Cubic LaSn from first principles

LaSn was derived from LaIn (P4/mmm) by replacing In by Sn.

How was it computed?
Our DFT code relaxed the cell in r2SCAN, with our DFT code's soft PAW datasets, plane waves to 500 eV, Gaussian smearing of 0.1 eV. A copy was also relaxed with the hybrid HSE06 (our DFT code), PBEsol (our DFT code) and the hybrid HSEsol+SOC (our DFT code).

Computing times, on virtual CPUs of a shared AMD EPYC server
Method | k-points | One run
r2SCAN (our DFT code) | 10×10×10 | 17 s on 1 CPU
PBEsol (our DFT code) | 10×10×10 | 11 s on 1 CPU
r2SCAN+rVV10 (VASP) | 10×10×10 | not given
HSE06 (our DFT code) | 8×8×8 | 33 s on 2 CPUs
HSEsol+SOC (our DFT code) | 8×8×8 | 87 s on 6 CPUs
RPA@r2SCAN (VASP) | n/a | not given
One run is the wall time to compute the 2-atom cell from scratch, at fixed geometry with those k-points, plus any analysis of its bands, orbitals and charges, which differs between methods. The RPA's time for a cell covers about twenty starts of its program, on the primitive cell and several k-meshes, which count as one run.

A machine-learned potential finds that this structure, once disturbed, distorts and gains at least 87 meV per atom. The Fermi velocity is from interpolated bands, which at times puts it 10 to 20% too low. HSE06 tends to make a metal's bands too wide and its moments too large, so a GGA is often nearer to measurement. HSEsol+SOC tends to make a metal's bands too wide and its moments too large, so a GGA is often nearer to measurement. HSEsol is HSE06's screened hybrid on PBEsol in place of PBE. The density of states is a broadened average over interpolated bands, and can be 20% or more from the value at the Fermi level itself.

What does the calculation predict?
Property | r2SCAN | HSE06 | PBEsol | HSEsol+SOC
Formation energy (eV/atom) | −0.726 | −0.712 | −0.689 | n/a
Volume per atom (Å³) | 31.35 | 31.09 | 29.72 | 30.05
Density of states at E_F (states/eV per atom) | 1.29 | 1.13 | 1.45 | 1.16
Highest phonon at Γ (cm⁻¹) | n/a | 103 | 110 | 107
Mean Fermi velocity (10⁵ m/s) | 4.0 | 4.8 | 3.8 | 4.5

It has no band gap in r2SCAN, and the states at the Fermi level are mainly La d and Sn p. It has none in HSE06 or HSEsol+SOC either.

What has been measured?
A sample of this composition has been made, with a cell that fits Cmcm (Dürr et al. (n.d.)).

What is known of its stability?
At 0 K, r2SCAN finds it unstable against strain. The RPA's numerical error is about 5 meV per atom in a crystal with a clear gap and 15 in one without, or at times three times that, so it doesn't resolve smaller differences. In RPA@r2SCAN (VASP), at the r2SCAN geometry, this crystal's formation energy from the elements is −0.628 eV/atom.

Where are the atoms?
The crystal is cubic (Pm-3m). Its primitive cell in fractional coordinates:
a, b, c = 3.973, 3.973, 3.973 Å; α, β, γ = 90°, 90°, 90°
Sn 0.5 0.5 0.5
La 0 0 0